Relaxed structures: BaAl2ZrO6

In BaAl2ZrO6, every Ba atom was replaced by Mg, Ca, Sr or Pb. Each began in the structure of BaAl2ZrO6, and the atoms and the lattice relaxed within its symmetry.

BaAl2ZrO6 (P4/mmm), unstable to distortion according to a learned potential, relaxed in LDA (Quantum ESPRESSO):
{"group": "P4/mmm", "cell": {"a": 3.711, "c": 7.394}, "sites": [["Al", "2g", 0, 0, 0.2572], ["Ba", "1c", 0.5, 0.5, 0], ["O", "1a", 0, 0, 0], ["O", "1b", 0, 0, 0.5], ["O", "4i", 0, 0.5, 0.288], ["Zr", "1d", 0.5, 0.5, 0.5]]}

BaAl2ZrO6 (P4/mmm), unstable to distortion according to a learned potential, relaxed in SCAN (VASP):
{"group": "P4/mmm", "cell": {"a": 3.74, "c": 7.452}, "sites": [["Al", "2g", 0, 0, 0.2581], ["Ba", "1c", 0.5, 0.5, 0], ["O", "1a", 0, 0, 0], ["O", "1b", 0, 0, 0.5], ["O", "4i", 0, 0.5, 0.2874], ["Zr", "1d", 0.5, 0.5, 0.5]]}

BaAl2ZrO6 (P4/mmm), unstable to distortion according to a learned potential, relaxed in PW91 (SIESTA):
{"group": "P4/mmm", "cell": {"a": 3.779, "c": 7.546}, "sites": [["Al", "2g", 0, 0, 0.258], ["Ba", "1c", 0.5, 0.5, 0], ["O", "1a", 0, 0, 0], ["O", "1b", 0, 0, 0.5], ["O", "4i", 0, 0.5, 0.2875], ["Zr", "1d", 0.5, 0.5, 0.5]]}

MgAl2ZrO6 (P4/mmm), unstable to distortion according to a learned potential, relaxed in r2SCAN (our DFT code):
{"group": "P4/mmm", "cell": {"a": 3.601, "c": 7.318}, "sites": [["Al", "2g", 0, 0, 0.2484], ["Mg", "1c", 0.5, 0.5, 0], ["O", "1a", 0, 0, 0], ["O", "1b", 0, 0, 0.5], ["O", "4i", 0, 0.5, 0.2753], ["Zr", "1d", 0.5, 0.5, 0.5]]}

MgAl2ZrO6 (P4/mmm), unstable to distortion according to a learned potential, relaxed in LDA (Quantum ESPRESSO):
{"group": "P4/mmm", "cell": {"a": 3.572, "c": 7.273}, "sites": [["Al", "2g", 0, 0, 0.2485], ["Mg", "1c", 0.5, 0.5, 0], ["O", "1a", 0, 0, 0], ["O", "1b", 0, 0, 0.5], ["O", "4i", 0, 0.5, 0.2766], ["Zr", "1d", 0.5, 0.5, 0.5]]}

MgAl2ZrO6 (P4/mmm), unstable to distortion according to a learned potential, relaxed in SCAN (VASP):
{"group": "P4/mmm", "cell": {"a": 3.595, "c": 7.304}, "sites": [["Al", "2g", 0, 0, 0.2484], ["Mg", "1c", 0.5, 0.5, 0], ["O", "1a", 0, 0, 0], ["O", "1b", 0, 0, 0.5], ["O", "4i", 0, 0.5, 0.2751], ["Zr", "1d", 0.5, 0.5, 0.5]]}

MgAl2ZrO6 (P4/mmm), unstable to distortion according to a learned potential, relaxed in PW91 (SIESTA):
{"group": "P4/mmm", "cell": {"a": 3.639, "c": 7.388}, "sites": [["Al", "2g", 0, 0, 0.2486], ["Mg", "1c", 0.5, 0.5, 0], ["O", "1a", 0, 0, 0], ["O", "1b", 0, 0, 0.5], ["O", "4i", 0, 0.5, 0.2755], ["Zr", "1d", 0.5, 0.5, 0.5]]}

CaAl2ZrO6 (P4/mmm), unstable to distortion according to a learned potential, relaxed in r2SCAN (our DFT code):
{"group": "P4/mmm", "cell": {"a": 3.642, "c": 7.331}, "sites": [["Al", "2g", 0, 0, 0.2505], ["Ca", "1c", 0.5, 0.5, 0], ["O", "1a", 0, 0, 0], ["O", "1b", 0, 0, 0.5], ["O", "4i", 0, 0.5, 0.2778], ["Zr", "1d", 0.5, 0.5, 0.5]]}

CaAl2ZrO6 (P4/mmm), unstable to distortion according to a learned potential, relaxed in LDA (Quantum ESPRESSO):
{"group": "P4/mmm", "cell": {"a": 3.607, "c": 7.274}, "sites": [["Al", "2g", 0, 0, 0.25], ["Ca", "1c", 0.5, 0.5, 0], ["O", "1a", 0, 0, 0], ["O", "1b", 0, 0, 0.5], ["O", "4i", 0, 0.5, 0.2783], ["Zr", "1d", 0.5, 0.5, 0.5]]}

CaAl2ZrO6 (P4/mmm), unstable to distortion according to a learned potential, relaxed in SCAN (VASP):
{"group": "P4/mmm", "cell": {"a": 3.637, "c": 7.316}, "sites": [["Al", "2g", 0, 0, 0.2504], ["Ca", "1c", 0.5, 0.5, 0], ["O", "1a", 0, 0, 0], ["O", "1b", 0, 0, 0.5], ["O", "4i", 0, 0.5, 0.2776], ["Zr", "1d", 0.5, 0.5, 0.5]]}

CaAl2ZrO6 (P4/mmm), unstable to distortion according to a learned potential, relaxed in PW91 (SIESTA):
{"group": "P4/mmm", "cell": {"a": 3.678, "c": 7.408}, "sites": [["Al", "2g", 0, 0, 0.2505], ["Ca", "1c", 0.5, 0.5, 0], ["O", "1a", 0, 0, 0], ["O", "1b", 0, 0, 0.5], ["O", "4i", 0, 0.5, 0.2779], ["Zr", "1d", 0.5, 0.5, 0.5]]}

SrAl2ZrO6 (P4/mmm), unstable to distortion according to a learned potential, relaxed in r2SCAN (our DFT code):
{"group": "P4/mmm", "cell": {"a": 3.683, "c": 7.376}, "sites": [["Al", "2g", 0, 0, 0.2535], ["O", "1a", 0, 0, 0], ["O", "1b", 0, 0, 0.5], ["O", "4i", 0, 0.5, 0.2814], ["Sr", "1c", 0.5, 0.5, 0], ["Zr", "1d", 0.5, 0.5, 0.5]]}

SrAl2ZrO6 (P4/mmm), unstable to distortion according to a learned potential, relaxed in LDA (Quantum ESPRESSO):
{"group": "P4/mmm", "cell": {"a": 3.646, "c": 7.312}, "sites": [["Al", "2g", 0, 0, 0.2526], ["O", "1a", 0, 0, 0], ["O", "1b", 0, 0, 0.5], ["O", "4i", 0, 0.5, 0.2817], ["Sr", "1c", 0.5, 0.5, 0], ["Zr", "1d", 0.5, 0.5, 0.5]]}

SrAl2ZrO6 (P4/mmm), unstable to distortion according to a learned potential, relaxed in SCAN (VASP):
{"group": "P4/mmm", "cell": {"a": 3.679, "c": 7.364}, "sites": [["Al", "2g", 0, 0, 0.253], ["O", "1a", 0, 0, 0], ["O", "1b", 0, 0, 0.5], ["O", "4i", 0, 0.5, 0.2813], ["Sr", "1c", 0.5, 0.5, 0], ["Zr", "1d", 0.5, 0.5, 0.5]]}

SrAl2ZrO6 (P4/mmm), unstable to distortion according to a learned potential, relaxed in PW91 (SIESTA):
{"group": "P4/mmm", "cell": {"a": 3.718, "c": 7.456}, "sites": [["Al", "2g", 0, 0, 0.2534], ["O", "1a", 0, 0, 0], ["O", "1b", 0, 0, 0.5], ["O", "4i", 0, 0.5, 0.2816], ["Sr", "1c", 0.5, 0.5, 0], ["Zr", "1d", 0.5, 0.5, 0.5]]}

PbAl2ZrO6 (P4/mmm), unstable to distortion according to a learned potential, relaxed in LDA (Quantum ESPRESSO):
{"group": "P4/mmm", "cell": {"a": 3.657, "c": 7.388}, "sites": [["Al", "2g", 0, 0, 0.2548], ["O", "1a", 0, 0, 0], ["O", "1b", 0, 0, 0.5], ["O", "4i", 0, 0.5, 0.2855], ["Pb", "1c", 0.5, 0.5, 0], ["Zr", "1d", 0.5, 0.5, 0.5]]}

PbAl2ZrO6 (P4/mmm), unstable to distortion according to a learned potential, relaxed in PW91 (SIESTA):
{"group": "P4/mmm", "cell": {"a": 3.73, "c": 7.535}, "sites": [["Al", "2g", 0, 0, 0.2558], ["O", "1a", 0, 0, 0], ["O", "1b", 0, 0, 0.5], ["O", "4i", 0, 0.5, 0.2855], ["Pb", "1c", 0.5, 0.5, 0], ["Zr", "1d", 0.5, 0.5, 0.5]]}

PbAl2ZrO6 (P4/mmm), held on the lattice of BaAl2ZrO6, relaxed in r2SCAN (our DFT code):
{"group": "P4/mmm", "cell": {"a": 3.746, "c": 7.466}, "sites": [["Al", "2g", 0, 0, 0.2568], ["O", "1a", 0, 0, 0], ["O", "1b", 0, 0, 0.5], ["O", "4i", 0, 0.5, 0.2859], ["Pb", "1c", 0.5, 0.5, 0], ["Zr", "1d", 0.5, 0.5, 0.5]]}

PbAl2ZrO6 (P4/mmm), held on the lattice of BaAl2ZrO6, relaxed in PBEsol (our DFT code):
{"group": "P4/mmm", "cell": {"a": 3.734, "c": 7.447}, "sites": [["Al", "2g", 0, 0, 0.256], ["O", "1a", 0, 0, 0], ["O", "1b", 0, 0, 0.5], ["O", "4i", 0, 0.5, 0.2863], ["Pb", "1c", 0.5, 0.5, 0], ["Zr", "1d", 0.5, 0.5, 0.5]]}

PbAl2ZrO6 (P4/mmm), held on the lattice of BaAl2ZrO6, relaxed in LDA (Quantum ESPRESSO):
{"group": "P4/mmm", "cell": {"a": 3.711, "c": 7.394}, "sites": [["Al", "2g", 0, 0, 0.2555], ["O", "1a", 0, 0, 0], ["O", "1b", 0, 0, 0.5], ["O", "4i", 0, 0.5, 0.2862], ["Pb", "1c", 0.5, 0.5, 0], ["Zr", "1d", 0.5, 0.5, 0.5]]}

PbAl2ZrO6 (P4/mmm), held on the lattice of BaAl2ZrO6, relaxed in SCAN (VASP):
{"group": "P4/mmm", "cell": {"a": 3.739, "c": 7.453}, "sites": [["Al", "2g", 0, 0, 0.2556], ["O", "1a", 0, 0, 0], ["O", "1b", 0, 0, 0.5], ["O", "4i", 0, 0.5, 0.2848], ["Pb", "1c", 0.5, 0.5, 0], ["Zr", "1d", 0.5, 0.5, 0.5]]}

PbAl2ZrO6 (P4/mmm), held on the lattice of BaAl2ZrO6, relaxed in PW91 (SIESTA):
{"group": "P4/mmm", "cell": {"a": 3.779, "c": 7.546}, "sites": [["Al", "2g", 0, 0, 0.2564], ["O", "1a", 0, 0, 0], ["O", "1b", 0, 0, 0.5], ["O", "4i", 0, 0.5, 0.2861], ["Pb", "1c", 0.5, 0.5, 0], ["Zr", "1d", 0.5, 0.5, 0.5]]}
